Relaxed structures: LaRhSi3

In LaRhSi3, every Si atom was replaced by Ga, Ge, Sn or Pb. Each began in the structure of LaRhSi3, and the atoms and the lattice relaxed within its symmetry.

LaRhSi3 (I4mm), relaxed in r2SCAN+rVV10+SOC (our DFT code):
{"group": "I4mm", "cell": {"a": 4.26, "c": 9.84}, "sites": [["La", "2a", 0, 0, 0.9999], ["Rh", "2a", 0, 0, 0.3457], ["Si", "2a", 0, 0, 0.5885], ["Si", "4b", 0, 0.5, 0.2379]]}

LaRhSi3 (I4mm), relaxed in r2SCAN-L (VASP):
{"group": "I4mm", "cell": {"a": 4.288, "c": 9.84}, "sites": [["La", "2a", 0, 0, 0.9997], ["Rh", "2a", 0, 0, 0.3456], ["Si", "2a", 0, 0, 0.5898], ["Si", "4b", 0, 0.5, 0.2374]]}

LaRhSi3 (I4mm), relaxed in HSE06 (our DFT code):
{"group": "I4mm", "cell": {"a": 4.251, "c": 9.848}, "sites": [["La", "2a", 0, 0, 0.0013], ["Rh", "2a", 0, 0, 0.345], ["Si", "2a", 0, 0, 0.5866], ["Si", "4b", 0, 0.5, 0.2385]]}

LaRhGa3 (I4mm), relaxed in r2SCAN+rVV10+SOC (our DFT code):
{"group": "I4mm", "cell": {"a": 4.311, "c": 10.501}, "sites": [["Ga", "2a", 0, 0, 0.5872], ["Ga", "4b", 0, 0.5, 0.2385], ["La", "2a", 0, 0, 0.9906], ["Rh", "2a", 0, 0, 0.3551]]}

LaRhGa3 (I4mm), relaxed in HSE06 (our DFT code):
{"group": "I4mm", "cell": {"a": 4.347, "c": 10.508}, "sites": [["Ga", "2a", 0, 0, 0.5845], ["Ga", "4b", 0, 0.5, 0.2397], ["La", "2a", 0, 0, 0.9933], ["Rh", "2a", 0, 0, 0.3527]]}

LaRhGe3 (I4mm), relaxed in r2SCAN+rVV10+SOC (our DFT code):
{"group": "I4mm", "cell": {"a": 4.421, "c": 10.04}, "sites": [["Ge", "2a", 0, 0, 0.5827], ["Ge", "4b", 0, 0.5, 0.2406], ["La", "2a", 0, 0, 0.0024], ["Rh", "2a", 0, 0, 0.3435]]}

LaRhGe3 (I4mm), relaxed in HSE06 (our DFT code):
{"group": "I4mm", "cell": {"a": 4.415, "c": 10.086}, "sites": [["Ge", "2a", 0, 0, 0.5812], ["Ge", "4b", 0, 0.5, 0.2409], ["La", "2a", 0, 0, 0.0038], ["Rh", "2a", 0, 0, 0.3432]]}

LaRhSn3 (I4mm), relaxed in r2SCAN+rVV10+SOC (our DFT code):
{"group": "I4mm", "cell": {"a": 4.761, "c": 10.909}, "sites": [["La", "2a", 0, 0, 0.0071], ["Rh", "2a", 0, 0, 0.3396], ["Sn", "2a", 0, 0, 0.571], ["Sn", "4b", 0, 0.5, 0.2461]]}

LaRhSn3 (I4mm), relaxed in HSE06 (our DFT code):
{"group": "I4mm", "cell": {"a": 4.764, "c": 10.926}, "sites": [["La", "2a", 0, 0, 0.0081], ["Rh", "2a", 0, 0, 0.3389], ["Sn", "2a", 0, 0, 0.57], ["Sn", "4b", 0, 0.5, 0.2464]]}

LaRhPb3 (I4mm), unstable to distortion according to a learned potential, relaxed in r2SCAN (our DFT code):
{"group": "I4mm", "cell": {"a": 4.962, "c": 11.238}, "sites": [["La", "2a", 0, 0, 0.0143], ["Pb", "2a", 0, 0, 0.5652], ["Pb", "4b", 0, 0.5, 0.2482], ["Rh", "2a", 0, 0, 0.3341]]}

LaRhPb3 (I4mm), unstable to distortion according to a learned potential, relaxed in LDA (VASP):
{"group": "I4mm", "cell": {"a": 4.882, "c": 11.018}, "sites": [["La", "2a", 0, 0, 0.0116], ["Pb", "2a", 0, 0, 0.5673], ["Pb", "4b", 0, 0.5, 0.2479], ["Rh", "2a", 0, 0, 0.3352]]}

LaRhPb3 (I4mm), unstable to distortion according to a learned potential, relaxed in r2SCAN+rVV10+SOC (our DFT code):
{"group": "I4mm", "cell": {"a": 4.945, "c": 11.063}, "sites": [["La", "2a", 0, 0, 0.0132], ["Pb", "2a", 0, 0, 0.5668], ["Pb", "4b", 0, 0.5, 0.2483], ["Rh", "2a", 0, 0, 0.3332]]}

LaRhPb3 (I4mm), unstable to distortion according to a learned potential, relaxed in r2SCAN-L (VASP):
{"group": "I4mm", "cell": {"a": 4.987, "c": 11.289}, "sites": [["La", "2a", 0, 0, 0.0144], ["Pb", "2a", 0, 0, 0.5654], ["Pb", "4b", 0, 0.5, 0.248], ["Rh", "2a", 0, 0, 0.3342]]}

LaRhPb3 (I4mm), unstable to distortion according to a learned potential, relaxed in HSE06 (our DFT code):
{"group": "I4mm", "cell": {"a": 4.945, "c": 11.174}, "sites": [["La", "2a", 0, 0, 0.0128], ["Pb", "2a", 0, 0, 0.5659], ["Pb", "4b", 0, 0.5, 0.2484], ["Rh", "2a", 0, 0, 0.3343]]}

LaRhGa3 (I4mm), held on the lattice of LaRhSi3, relaxed in r2SCAN (our DFT code):
{"group": "I4mm", "cell": {"a": 4.273, "c": 9.859}, "sites": [["Ga", "2a", 0, 0, 0.5928], ["Ga", "4b", 0, 0.5, 0.2372], ["La", "2a", 0, 0, 0.989], ["Rh", "2a", 0, 0, 0.3537]]}

LaRhGa3 (I4mm), held on the lattice of LaRhSi3, relaxed in PBEsol (our DFT code):
{"group": "I4mm", "cell": {"a": 4.239, "c": 9.79}, "sites": [["Ga", "2a", 0, 0, 0.5932], ["Ga", "4b", 0, 0.5, 0.2368], ["La", "2a", 0, 0, 0.9887], ["Rh", "2a", 0, 0, 0.3544]]}

LaRhGa3 (I4mm), held on the lattice of LaRhSi3, relaxed in r2SCAN+rVV10+SOC (our DFT code):
{"group": "I4mm", "cell": {"a": 4.26, "c": 9.841}, "sites": [["Ga", "2a", 0, 0, 0.593], ["Ga", "4b", 0, 0.5, 0.237], ["La", "2a", 0, 0, 0.9889], ["Rh", "2a", 0, 0, 0.3539]]}

LaRhGa3 (I4mm), held on the lattice of LaRhSi3, relaxed in HSE06 (our DFT code):
{"group": "I4mm", "cell": {"a": 4.251, "c": 9.85}, "sites": [["Ga", "2a", 0, 0, 0.5914], ["Ga", "4b", 0, 0.5, 0.2374], ["La", "2a", 0, 0, 0.9904], ["Rh", "2a", 0, 0, 0.3532]]}
